Relaxed structures: Hf3TiO8

In Hf3TiO8, every Ti atom was replaced by Zr or Sn. Each began in the structure of Hf3TiO8, and the atoms and the lattice relaxed within its symmetry.

Hf3TiO8 (I-42m), relaxed in PBE (VASP):
{"group": "I-42m", "cell": {"a": 5.034, "c": 10.466}, "sites": [["Hf", "2a", 0, 0, 0], ["Hf", "4d", 0, 0.5, 0.25], ["O", "8i", 0.2077, 0.2077, 0.1579], ["O", "8i", 0.2248, 0.2248, 0.4088], ["Ti", "2b", 0, 0, 0.5]]}

Hf3TiO8 (I-42m), relaxed in rVV10+U (our DFT code):
{"group": "I-42m", "cell": {"a": 5.073, "c": 10.544}, "sites": [["Hf", "2a", 0, 0, 0], ["Hf", "4d", 0, 0.5, 0.25], ["O", "8i", 0.2086, 0.2086, 0.1573], ["O", "8i", 0.2244, 0.2244, 0.4085], ["Ti", "2b", 0, 0, 0.5]]}

Hf3TiO8 (I-42m), relaxed in r2SCAN+SOC (our DFT code):
{"group": "I-42m", "cell": {"a": 5.01, "c": 10.408}, "sites": [["Hf", "2a", 0, 0, 0], ["Hf", "4d", 0, 0.5, 0.25], ["O", "8i", 0.208, 0.208, 0.1573], ["O", "8i", 0.2239, 0.2239, 0.4085], ["Ti", "2b", 0, 0, 0.5]]}

Hf3ZrO8 (I-42m), relaxed in PBE (VASP):
{"group": "I-42m", "cell": {"a": 5.087, "c": 10.484}, "sites": [["Hf", "2a", 0, 0, 0], ["Hf", "4d", 0, 0.5, 0.25], ["O", "8i", 0.2484, 0.2484, 0.9022], ["O", "8i", 0.2498, 0.2498, 0.1532], ["Zr", "2b", 0, 0, 0.5]]}

Hf3ZrO8 (I-42m), relaxed in rVV10+U (our DFT code):
{"group": "I-42m", "cell": {"a": 5.125, "c": 10.558}, "sites": [["Hf", "2a", 0, 0, 0], ["Hf", "4d", 0, 0.5, 0.25], ["O", "8i", 0.2492, 0.2492, 0.9022], ["O", "8i", 0.2497, 0.2497, 0.1527], ["Zr", "2b", 0, 0, 0.5]]}

Hf3ZrO8 (I-42m), relaxed in r2SCAN+SOC (our DFT code):
{"group": "I-42m", "cell": {"a": 5.066, "c": 10.42}, "sites": [["Hf", "2a", 0, 0, 0], ["Hf", "4d", 0, 0.5, 0.25], ["O", "8i", 0.2484, 0.2484, 0.9017], ["O", "8i", 0.2495, 0.2495, 0.6524], ["Zr", "2b", 0, 0, 0.5]]}

Hf3SnO8 (I-42m), relaxed in PBE (VASP):
{"group": "I-42m", "cell": {"a": 5.092, "c": 10.565}, "sites": [["Hf", "2a", 0, 0, 0], ["Hf", "4d", 0, 0.5, 0.25], ["O", "8i", 0.2204, 0.2204, 0.1568], ["O", "8i", 0.2392, 0.2392, 0.4039], ["Sn", "2b", 0, 0, 0.5]]}

Hf3SnO8 (I-42m), relaxed in rVV10+U (our DFT code):
{"group": "I-42m", "cell": {"a": 5.131, "c": 10.64}, "sites": [["Hf", "2a", 0, 0, 0], ["Hf", "4d", 0, 0.5, 0.25], ["O", "8i", 0.219, 0.219, 0.1566], ["O", "8i", 0.2379, 0.2379, 0.4038], ["Sn", "2b", 0, 0, 0.5]]}

Hf3SnO8 (I-42m), relaxed in r2SCAN+SOC (our DFT code):
{"group": "I-42m", "cell": {"a": 5.064, "c": 10.49}, "sites": [["Hf", "2a", 0, 0, 0], ["Hf", "4d", 0, 0.5, 0.25], ["O", "8i", 0.2202, 0.2202, 0.1561], ["O", "8i", 0.2373, 0.2373, 0.4041], ["Sn", "2b", 0, 0, 0.5]]}

Hf3ZrO8 (I-42m), held on the lattice of Hf3TiO8, relaxed in PBE (VASP):
{"group": "I-42m", "cell": {"a": 5.035, "c": 10.466}, "sites": [["Hf", "2a", 0, 0, 0], ["Hf", "4d", 0, 0.5, 0.25], ["O", "8i", 0.2485, 0.2485, 0.9006], ["O", "8i", 0.2497, 0.2497, 0.1516], ["Zr", "2b", 0, 0, 0.5]]}

Hf3ZrO8 (I-42m), held on the lattice of Hf3TiO8, relaxed in rVV10+U (our DFT code):
{"group": "I-42m", "cell": {"a": 5.073, "c": 10.543}, "sites": [["Hf", "2a", 0, 0, 0], ["Hf", "4d", 0, 0.5, 0.25], ["O", "8i", 0.2492, 0.2492, 0.9007], ["O", "8i", 0.2497, 0.2497, 0.1512], ["Zr", "2b", 0, 0, 0.5]]}

Hf3ZrO8 (I-42m), held on the lattice of Hf3TiO8, relaxed in r2SCAN+SOC (our DFT code):
{"group": "I-42m", "cell": {"a": 5.011, "c": 10.411}, "sites": [["Hf", "2a", 0, 0, 0], ["Hf", "4d", 0, 0.5, 0.25], ["O", "8i", 0.2485, 0.2485, 0.9002], ["O", "8i", 0.2496, 0.2496, 0.6509], ["Zr", "2b", 0, 0, 0.5]]}
